Relaxed structures: Ta3W4Cr

In Ta3W4Cr, one Cr atom in 4 was replaced by Mn or Mo. All runs used one cell of 32 atoms, in which the atoms and the lattice relaxed.

Mn substituting for Cr in Ta3W4Cr (P4/mmm), 1 in 4, relaxed in r2SCAN:
{"group": "I4/mmm", "cell": {"a": 6.348, "c": 25.439}, "sites": [["Cr", "2b", 0, 0, 0.5], ["Cr", "4c", 0, 0.5, 0], ["Mn", "2a", 0, 0, 0], ["Ta", "4d", 0, 0.5, 0.25], ["Ta", "4e", 0, 0, 0.1219], ["Ta", "4e", 0, 0, 0.2499], ["Ta", "4e", 0, 0, 0.3777], ["Ta", "8g", 0, 0.5, 0.122], ["W", "16m", 0.25, 0.25, 0.0569], ["W", "16m", 0.25, 0.25, 0.1854]]}

Mn substituting for Cr in Ta3W4Cr (P4/mmm), 1 in 4, relaxed in PBEsol:
{"group": "I4/mmm", "cell": {"a": 6.312, "c": 25.308}, "sites": [["Cr", "2b", 0, 0, 0.5], ["Cr", "4c", 0, 0.5, 0], ["Mn", "2a", 0, 0, 0], ["Ta", "4d", 0, 0.5, 0.25], ["Ta", "4e", 0, 0, 0.1217], ["Ta", "4e", 0, 0, 0.2499], ["Ta", "4e", 0, 0, 0.3778], ["Ta", "8g", 0, 0.5, 0.1218], ["W", "16m", 0.25, 0.25, 0.443], ["W", "16m", 0.25, 0.25, 0.3146]]}

Mn substituting for Cr in Ta3W4Cr (P4/mmm), 1 in 4, relaxed in HSE06:
{"group": "I4/mmm", "cell": {"a": 6.337, "c": 25.444}, "sites": [["Cr", "2b", 0, 0, 0.5], ["Cr", "4c", 0, 0.5, 0], ["Mn", "2a", 0, 0, 0], ["Ta", "4d", 0, 0.5, 0.25], ["Ta", "4e", 0, 0, 0.1221], ["Ta", "4e", 0, 0, 0.2498], ["Ta", "4e", 0, 0, 0.3773], ["Ta", "8g", 0, 0.5, 0.1222], ["W", "16m", 0.25, 0.25, 0.1853], ["W", "16m", 0.25, 0.25, 0.4437]]}

Mo substituting for Cr in Ta3W4Cr (P4/mmm), 1 in 4, relaxed in r2SCAN:
{"group": "I4/mmm", "cell": {"a": 6.363, "c": 25.54}, "sites": [["Cr", "2b", 0, 0, 0.5], ["Cr", "4c", 0, 0.5, 0], ["Mo", "2a", 0, 0, 0], ["Ta", "4d", 0, 0.5, 0.25], ["Ta", "4e", 0, 0, 0.123], ["Ta", "4e", 0, 0, 0.2501], ["Ta", "4e", 0, 0, 0.3774], ["Ta", "8g", 0, 0.5, 0.1226], ["W", "16m", 0.2476, 0.2476, 0.4421], ["W", "16m", 0.25, 0.25, 0.1858]]}

Mo substituting for Cr in Ta3W4Cr (P4/mmm), 1 in 4, relaxed in PBEsol:
{"group": "I4/mmm", "cell": {"a": 6.328, "c": 25.406}, "sites": [["Cr", "2b", 0, 0, 0.5], ["Cr", "4c", 0, 0.5, 0], ["Mo", "2a", 0, 0, 0], ["Ta", "4d", 0, 0.5, 0.25], ["Ta", "4e", 0, 0, 0.1229], ["Ta", "4e", 0, 0, 0.25], ["Ta", "4e", 0, 0, 0.3774], ["Ta", "8g", 0, 0.5, 0.1225], ["W", "16m", 0.2477, 0.2477, 0.442], ["W", "16m", 0.25, 0.25, 0.3142]]}

Mo substituting for Cr in Ta3W4Cr (P4/mmm), 1 in 4, relaxed in HSE06:
{"group": "I4/mmm", "cell": {"a": 6.352, "c": 25.534}, "sites": [["Cr", "2b", 0, 0, 0.5], ["Cr", "4c", 0, 0.5, 0], ["Mo", "2a", 0, 0, 0], ["Ta", "4d", 0, 0.5, 0.25], ["Ta", "4e", 0, 0, 0.1231], ["Ta", "4e", 0, 0, 0.25], ["Ta", "4e", 0, 0, 0.3772], ["Ta", "8g", 0, 0.5, 0.1229], ["W", "16m", 0.2472, 0.2472, 0.4427], ["W", "16m", 0.2499, 0.2499, 0.1858]]}

Mo substituting for Cr in Ta3W4Cr (P4/mmm), 1 in 4, relaxed in HISS:
{"group": "I4/mmm", "cell": {"a": 6.339, "c": 25.549}, "sites": [["Cr", "2b", 0, 0, 0.5], ["Cr", "4c", 0, 0.5, 0], ["Mo", "2a", 0, 0, 0], ["Ta", "4d", 0, 0.5, 0.25], ["Ta", "4e", 0, 0, 0.1231], ["Ta", "4e", 0, 0, 0.25], ["Ta", "4e", 0, 0, 0.3771], ["Ta", "8g", 0, 0.5, 0.1232], ["W", "16m", 0.247, 0.247, 0.443], ["W", "16m", 0.2499, 0.2499, 0.1858]]}
